Crystal record: TaNbInC (P-6m2)

The starting structure is a calculated one from the Open Quantum Materials Database.

r2SCAN: meta-GGA DFT (our DFT code), gave the structure
PBEsol: plane-wave DFT (our DFT code), relaxed for itself
PET-OMat-S: machine-learned potential, relaxed for itself

Computing times, on virtual CPUs of a shared AMD EPYC server
Method | k-points | One run
r2SCAN (our DFT code) | 14×14×3 | 66 s on 1 CPU
r2SCAN (GPAW) | 14×14×3 | not given
PBEsol (our DFT code) | 14×14×3 | 41 s on 1 CPU
r2SCAN+SOC (our DFT code) | 14×14×3 | 2.1 min on 1 CPU
HSE06 (our DFT code) | 13×13×3 | 74 s on 8 CPUs
HISS (our DFT code) | 13×13×3 | 43 s on 8 CPUs
PET-OMat-S | n/a | under 1 s on 1 CPU
One run is the wall time to compute the 8-atom cell from scratch, at fixed geometry with those k-points, plus any analysis of its bands, orbitals and charges, which differs between methods.

The formation energy's elemental references include diamond-cubic C. The density of states is a broadened average over interpolated bands, and can be 20% or more from the value at the Fermi level itself.

The crystal is hexagonal (P-6m2). Its primitive cell in JSON:
{"lattice_angstrom": [[3.168, 0.0, 0.0], [-1.584, 2.7435, 0.0], [0.0, 0.0, 14.4365]], "species": ["C", "C", "Nb", "Nb", "In", "In", "Ta", "Ta"], "fractional": [[0.6667, 0.3333, 0.2519], [0.6667, 0.3333, 0.7481], [0.3333, 0.6667, 0.168], [0.3333, 0.6667, 0.832], [0.0, 0.0, 0.0], [0.3333, 0.6667, 0.5], [0.0, 0.0, 0.3333], [0.0, 0.0, 0.6667]]}

Property | Method and value
Formation energy (eV/atom) | r2SCAN gives −0.524, PBEsol gives −0.495, PET-OMat-S gives −0.440
Volume per atom (Å³) | r2SCAN gives 15.68, PBEsol gives 15.39, PET-OMat-S gives 15.98
Bulk modulus (GPa) | PBEsol gives 180, PET-OMat-S gives 154
Density of states at E_F (states/eV per atom) | r2SCAN gives 0.40, PBEsol gives 0.41
Shear modulus (GPa) | PBEsol gives 110, PET-OMat-S gives 94
Debye temperature from elasticity (K) | PBEsol gives 423, PET-OMat-S gives 395

It has no band gap in r2SCAN, and the states at the Fermi level are mainly Nb d and Ta d. It has none in HSE06 or HISS either.

At 0 K, PBEsol finds no imaginary vibration at the zone centre.